Relaxed structures: BiMoN3

In BiMoN3, every Bi atom was replaced by Sc, Gd or Lu. Each began in the structure of BiMoN3, and the atoms and the lattice relaxed within its symmetry.

BiMoN3 (Cmcm), relaxed in PBEsol:
{"group": "Cmcm", "cell": {"a": 3.534, "b": 13.163, "c": 6.091}, "sites": [["Bi", "4c", 0, 0.1771, 0.75], ["Mo", "4c", 0, 0.4441, 0.75], ["N", "4c", 0, 0.0051, 0.75], ["N", "8f", 0, 0.3591, 0.5148]]}

ScMoN3 (Cmcm), relaxed in PBEsol:
{"group": "Cmcm", "cell": {"a": 3.308, "b": 12.499, "c": 5.733}, "sites": [["Mo", "4c", 0, 0.4314, 0.75], ["N", "4c", 0, 0.0061, 0.75], ["N", "8f", 0, 0.337, 0.509], ["Sc", "4c", 0, 0.191, 0.75]]}

GdMoN3 (Cmcm), spin-polarized, relaxed in r2SCAN:
{"group": "Cmcm", "cell": {"a": 3.455, "b": 13.213, "c": 6.079}, "sites": [["Gd", "4c", 0, 0.1831, 0.75], ["Mo", "4c", 0, 0.428, 0.75], ["N", "4c", 0, 0.0051, 0.25], ["N", "8f", 0, 0.3405, 0.5216]]}

LuMoN3 (Cmcm), relaxed in PBEsol:
{"group": "Cmcm", "cell": {"a": 3.383, "b": 12.768, "c": 5.886}, "sites": [["Lu", "4c", 0, 0.1871, 0.75], ["Mo", "4c", 0, 0.431, 0.75], ["N", "4c", 0, 0.0013, 0.75], ["N", "8f", 0, 0.3396, 0.5137]]}

LuMoN3 (Cmcm), held on the lattice of BiMoN3, relaxed in PBEsol:
{"group": "Cmcm", "cell": {"a": 3.534, "b": 13.163, "c": 6.091}, "sites": [["Lu", "4c", 0, 0.1826, 0.75], ["Mo", "4c", 0, 0.4258, 0.75], ["N", "4c", 0, 0.0079, 0.25], ["N", "8f", 0, 0.3383, 0.5165]]}

LuMoN3 (Cmcm), held on the lattice of BiMoN3, relaxed in r2SCAN:
{"group": "Cmcm", "cell": {"a": 3.518, "b": 13.46, "c": 6.16}, "sites": [["Lu", "4c", 0, 0.1817, 0.75], ["Mo", "4c", 0, 0.4227, 0.75], ["N", "4c", 0, 0.0105, 0.25], ["N", "8f", 0, 0.3381, 0.5176]]}
